Relaxed structures: TiGeSiO6

Biaxial strain was applied to TiGeSiO6 in the (001) plane. Positive strain is tensile. Indices refer to the conventional cell of the ordered crystal (P2). The atoms and the rest of the lattice relaxed, so that the only stress is the imposed one.

TiGeSiO6 (P2), unstable to distortion according to a learned potential, relaxed in PBEsol (VASP):
{"group": "P2", "cell": {"a": 5.287, "b": 5.937, "c": 5.432, "beta": 118.14}, "sites": [["Ge", "1b", 0, 0.0077, 0.5], ["O", "2e", 0.1963, 0.8395, 0.7912], ["O", "2e", 0.218, 0.1738, 0.4159], ["O", "2e", 0.4306, 0.487, 0.231], ["Si", "1d", 0.5, 0.3285, 0.5], ["Ti", "1c", 0.5, 0.6634, 0]]}

TiGeSiO6 (P2), -1% biaxial strain in the (001) plane, relaxed in r2SCAN (VASP):
{"group": "P2", "cell": {"a": 5.224, "b": 5.871, "c": 5.463, "beta": 117.63}, "sites": [["Ge", "1b", 0, 0.005, 0.5], ["O", "2e", 0.1926, 0.8386, 0.7908], ["O", "2e", 0.2188, 0.1741, 0.4174], ["O", "2e", 0.4307, 0.4881, 0.2336], ["Si", "1d", 0.5, 0.3305, 0.5], ["Ti", "1c", 0.5, 0.663, 0]]}

TiGeSiO6 (P2), -1% biaxial strain in the (001) plane, relaxed in PBEsol (VASP):
{"group": "P2", "cell": {"a": 5.234, "b": 5.877, "c": 5.47, "beta": 117.66}, "sites": [["Ge", "1b", 0, 0.005, 0.5], ["O", "2e", 0.1941, 0.8385, 0.7908], ["O", "2e", 0.2165, 0.1738, 0.4134], ["O", "2e", 0.4313, 0.4884, 0.2327], ["Si", "1d", 0.5, 0.3302, 0.5], ["Ti", "1c", 0.5, 0.6633, 0]]}

TiGeSiO6 (P2), -2% biaxial strain in the (001) plane, relaxed in r2SCAN (VASP):
{"group": "P2", "cell": {"a": 5.171, "b": 5.812, "c": 5.501, "beta": 117.16}, "sites": [["Ge", "1b", 0, 0.0022, 0.5], ["O", "2e", 0.1902, 0.8373, 0.7904], ["O", "2e", 0.2173, 0.1742, 0.4152], ["O", "2e", 0.4313, 0.4897, 0.2353], ["Si", "1d", 0.5, 0.3324, 0.5], ["Ti", "1c", 0.5, 0.6629, 0]]}

TiGeSiO6 (P2), -2% biaxial strain in the (001) plane, relaxed in PBEsol (VASP):
{"group": "P2", "cell": {"a": 5.181, "b": 5.818, "c": 5.509, "beta": 117.2}, "sites": [["Ge", "1b", 0, 0.0024, 0.5], ["O", "2e", 0.1918, 0.8374, 0.7904], ["O", "2e", 0.2149, 0.1739, 0.411], ["O", "2e", 0.432, 0.4899, 0.2344], ["Si", "1d", 0.5, 0.332, 0.5], ["Ti", "1c", 0.5, 0.6632, 0]]}

TiGeSiO6 (P2), -3% biaxial strain in the (001) plane, relaxed in r2SCAN (VASP):
{"group": "P2", "cell": {"a": 5.118, "b": 5.753, "c": 5.54, "beta": 116.71}, "sites": [["Ge", "1b", 0, 0.9991, 0.5], ["O", "2e", 0.1877, 0.8361, 0.7901], ["O", "2e", 0.2159, 0.1743, 0.4131], ["O", "2e", 0.4319, 0.4916, 0.237], ["Si", "1d", 0.5, 0.3343, 0.5], ["Ti", "1c", 0.5, 0.6627, 0]]}

TiGeSiO6 (P2), -3% biaxial strain in the (001) plane, relaxed in PBEsol (VASP):
{"group": "P2", "cell": {"a": 5.128, "b": 5.758, "c": 5.547, "beta": 116.73}, "sites": [["Ge", "1b", 0, 0.9993, 0.5], ["O", "2e", 0.1893, 0.8362, 0.7902], ["O", "2e", 0.2135, 0.1739, 0.4089], ["O", "2e", 0.4326, 0.4917, 0.236], ["Si", "1d", 0.5, 0.3339, 0.5], ["Ti", "1c", 0.5, 0.6631, 0]]}

TiGeSiO6 (P2), -3% biaxial strain in the (001) plane, other dimensions held, relaxed in r2SCAN (VASP):
{"group": "P2", "cell": {"a": 5.118, "b": 5.753, "c": 5.387, "beta": 117.39}, "sites": [["Ge", "1b", 0, 0.0014, 0.5], ["O", "2e", 0.1821, 0.8368, 0.7969], ["O", "2e", 0.215, 0.1736, 0.4102], ["O", "2e", 0.4245, 0.4907, 0.2318], ["Si", "1d", 0.5, 0.3314, 0.5], ["Ti", "1c", 0.5, 0.6649, 0]]}

TiGeSiO6 (P2), -3% biaxial strain in the (001) plane, other dimensions held, relaxed in PBEsol (VASP):
{"group": "P2", "cell": {"a": 5.129, "b": 5.758, "c": 5.396, "beta": 117.42}, "sites": [["Ge", "1b", 0, 0.0018, 0.5], ["O", "2e", 0.1839, 0.837, 0.7969], ["O", "2e", 0.2122, 0.1733, 0.4052], ["O", "2e", 0.4255, 0.4908, 0.231], ["Si", "1d", 0.5, 0.3309, 0.5], ["Ti", "1c", 0.5, 0.6652, 0]]}
